Relaxed structures: MgSnFeF6

One point defect at a time was put into MgSnFeF6: F vacancy (site 1 of 3); O interstitial. The perfect cell has 27 atoms. Its lattice was held, and the atoms relaxed.

MgSnFeF6 (C2), spin-polarized, relaxed in r2SCAN:
{"group": "C2", "cell": {"a": 5.264, "b": 9.55, "c": 5.06, "beta": 90.76}, "sites": [["F", "4c", 0.1385, 0.8452, 0.7861], ["F", "4c", 0.1825, 0.5085, 0.771], ["F", "4c", 0.1835, 0.1445, 0.7998], ["Fe", "2a", 0, 0.6727, 0], ["Mg", "2a", 0, 0.9994, 0], ["Sn", "2b", 0, 0.347, 0.5]]}

MgSnFeF6 (C2), spin-polarized, relaxed in PBEsol:
{"group": "C2", "cell": {"a": 5.265, "b": 9.471, "c": 5.07, "beta": 90.66}, "sites": [["F", "4c", 0.1393, 0.8434, 0.7842], ["F", "4c", 0.1829, 0.5089, 0.7737], ["F", "4c", 0.1836, 0.1478, 0.7975], ["Fe", "2a", 0, 0.6722, 0], ["Mg", "2a", 0, 0.9994, 0], ["Sn", "2b", 0, 0.3436, 0.5]]}

A neutral F vacancy (site 1 of 3) in MgSnFeF6 (C2), 27-atom cell, spin-polarized, relaxed in r2SCAN:
26
Lattice="-5.3112 0 5.0805 2.5847 -4.7752 5.0501 2.5847 4.7752 5.0501" pbc="T T T"
F 0.893 1.178 3.975
F 0.508 -1.608 4.121
F -1.779 -0.085 4.095
Fe -0.097 -3.127 5.178
Mg -0.054 -0.05 5.157
Mg 2.565 -4.534 5.28
F 2.162 3.213 5.749
F -0.986 1.417 6.139
F -3.593 0.027 6.244
F 1.72 -3.146 6.341
F -0.985 -1.495 6.276
F 1.586 -0.122 6.271
Sn -2.82 -1.651 7.51
Sn 2.626 -1.444 7.625
Sn -0.448 3.066 8.011
F 0.667 -1.488 8.928
F -1.706 0.254 8.884
F 0.768 1.468 8.908
F -1.646 -3.566 9.083
F 3.652 0.376 9.109
Fe -2.605 1.767 9.727
Mg -0.092 0.013 10.014
Fe -0.007 -3.146 10.074
F -0.858 -1.483 11.02
F 1.505 0.235 11.129
F -0.905 1.544 11.056

A neutral F vacancy (site 1 of 3) in MgSnFeF6 (C2), 27-atom cell, spin-polarized, relaxed in PBEsol:
26
Lattice="-5.308 0 5.0851 2.5897 -4.7357 5.0615 2.5897 4.7357 5.0615" pbc="T T T"
F 0.848 1.311 3.93
F 0.568 -1.583 4.044
F -1.794 -0.07 4.082
Fe -0.063 -3.091 5.12
Mg -0.041 -0.012 5.1
Fe -2.604 1.591 5.05
Mg 2.559 -4.532 5.281
F 2.113 3.155 5.801
F -0.905 -1.485 6.238
F -3.597 -0.009 6.228
F 1.639 -0.02 6.155
F -1.007 1.404 6.19
F 1.713 -3.127 6.301
Sn -2.743 -1.652 7.528
Sn 2.614 -1.42 7.621
Sn -0.581 2.992 8.081
F 0.755 1.462 8.937
F 0.641 -1.501 8.989
F -1.702 0.258 8.969
F -1.657 -3.523 9.089
F 3.66 0.316 9.081
Fe -2.614 1.721 9.826
Mg -0.059 0.005 10.094
F 1.582 0.253 11.145
F -0.78 -1.496 11.158
F -0.897 1.503 11.159

A neutral O interstitial in MgSnFeF6 (C2), 27-atom cell, spin-polarized, relaxed in r2SCAN:
28
Lattice="-5.3112 0 5.0805 2.5847 -4.7752 5.0501 2.5847 4.7752 5.0501" pbc="T T T"
F -1.508 0.06 3.889
F 0.753 -1.644 4.089
F 0.834 1.267 4.091
Fe -2.563 1.59 4.978
F -3.347 -1.179 5.188
Mg 0.036 -0.159 5.161
F 1.588 -3.464 6.06
F -0.716 -1.733 6.15
F 1.716 0.169 6.13
F -1.094 1.123 6.143
F 2.117 3.138 6.232
F -3.863 0.851 6.515
Sn -2.711 -1.704 7.203
Sn 3.031 -2.082 7.438
Sn 0.051 3.07 7.909
F -2.661 2.963 8.789
F 0.699 -1.691 8.925
F 3.646 0.237 8.947
O 0.975 1.544 8.931
F -1.571 -3.608 9.006
F -1.676 0.293 8.997
Mg 0.05 -0.023 9.871
Fe 2.551 1.5 9.898
Mg -2.621 4.658 10.119
Fe -2.683 1.526 10.167
F -0.667 -1.521 10.976
F 1.649 0.194 11.005
F -0.942 1.252 11.252

A neutral O interstitial in MgSnFeF6 (C2), 27-atom cell, spin-polarized, relaxed in PBEsol:
28
Lattice="-5.308 0 5.0851 2.5897 -4.7357 5.0615 2.5897 4.7357 5.0615" pbc="T T T"
F -1.419 0.143 3.741
F 0.764 -1.622 3.978
F 0.784 1.433 4.305
F -3.239 -0.987 5.098
Mg 0.043 -0.181 5.137
F 1.623 -3.32 6.012
F -0.676 -1.726 6.115
F 1.758 0.048 6.119
F -1.222 0.984 6.165
F 2.181 3.098 6.234
F -3.987 0.629 6.781
Sn -2.769 -1.373 7.256
Sn 2.995 -2.059 7.457
Sn -0.023 3.05 7.958
F -2.495 2.852 8.802
F 0.766 -1.635 8.91
O 0.953 1.502 8.946
F 3.637 0.138 9.012
F -1.724 0.168 9.018
F -1.586 -3.508 9.082
Fe 0.099 -3.182 9.893
Fe 2.527 1.484 9.894
Mg 0.041 -0.029 9.956
Fe -2.666 1.487 10.224
Mg -2.616 4.648 10.174
F -0.628 -1.628 10.984
F 1.683 0.151 11.047
F -0.961 1.271 11.205
